Relaxed structures: Hg2PCl

In Hg2PCl, every Cl atom was replaced by F, Br or I. Each began in the structure of Hg2PCl, and the atoms and the lattice relaxed within its symmetry.

Hg2PI (R3m), relaxed in PBEsol (Quantum ESPRESSO):
{"group": "R3m", "cell": {"a": 4.345, "c": 22.934}, "sites": [["Hg", "3a", 0, 0, 0.2218], ["Hg", "3a", 0, 0, 0.776], ["I", "3a", 0, 0, 0.3705], ["P", "3a", 0, 0, 0.8817]]}

Hg2PBr (R3m), held on the lattice of Hg2PCl, relaxed in PBEsol (Quantum ESPRESSO):
{"group": "R3m", "cell": {"a": 4.276, "c": 21.104}, "sites": [["Br", "3a", 0, 0, 0.6304], ["Hg", "3a", 0, 0, 0.2293], ["Hg", "3a", 0, 0, 0.775], ["P", "3a", 0, 0, 0.1152]]}
